Crystal record: Ga5Al7 (C2/m)

The starting structure is a calculated one from the Alexandria database (agm003293242).

We optimised the atoms and lattice with plane-wave r2SCAN in our DFT code, keeping the symmetry. For comparison we relaxed it with PBEsol (our DFT code) and the machine-learned potential MACE-MPA-0.

Computing times, on virtual CPUs of a shared AMD EPYC server
Method | k-points | One run
r2SCAN (our DFT code) | 10×10×10 | 2.4 min on 2 CPUs
r2SCAN (VASP) | 10×10×10 | not given
PBEsol (our DFT code) | 10×10×10 | 2.1 min on 2 CPUs
r2SCAN+D4+SOC (our DFT code) | 10×10×10 | 1.7 min on 8 CPUs
OFR2 (VASP) | 10×10×10 | not given
HSE06 (our DFT code) | 10×10×10 | 74 s on 16 CPUs
HSE03 (our DFT code) | 10×10×10 | 72 s on 16 CPUs
MACE-MPA-0 | n/a | under 1 s on 1 CPU
One run is the wall time to compute the 12-atom cell from scratch, at fixed geometry with those k-points, plus any analysis of its bands, orbitals and charges, which differs between methods.

The density of states is a broadened average over interpolated bands, and can be 20% or more from the value at the Fermi level itself.

The crystal is monoclinic, C2/m (No. 12), with a = 14.737 Å, b = 2.835 Å, c = 10.753 Å, β = 117.9°. Its sites are Al 2d (0, 1/2, 1/2), 4i (0.0277, 0, 0.7511), 4i (0.3338, 0, 0.0032), 4i (0.6399, 0, 0.2483); Ga 2a (0, 0, 0), 4i (0.1631, 0, 0.4931), 4i (0.3042, 0, 0.2479).

Property | r2SCAN | PBEsol | MACE-MPA-0
Formation energy (eV/atom) | 0.087 | 0.024 | 0.028
Volume per atom (Å³) | 16.54 | 16.73 | 17.20
Bulk modulus (GPa) | n/a | n/a | 68
Density of states within 0.4 eV of E_F (states/eV per atom) | 0.38 | 0.40 | n/a
Highest phonon at Γ (cm⁻¹) | n/a | 270 | 229

It has no band gap in r2SCAN. It has none in HSE06 or HSE03 either.

At 0 K, PBEsol finds no imaginary vibration at the zone centre. In r2SCAN it is unstable against its elements.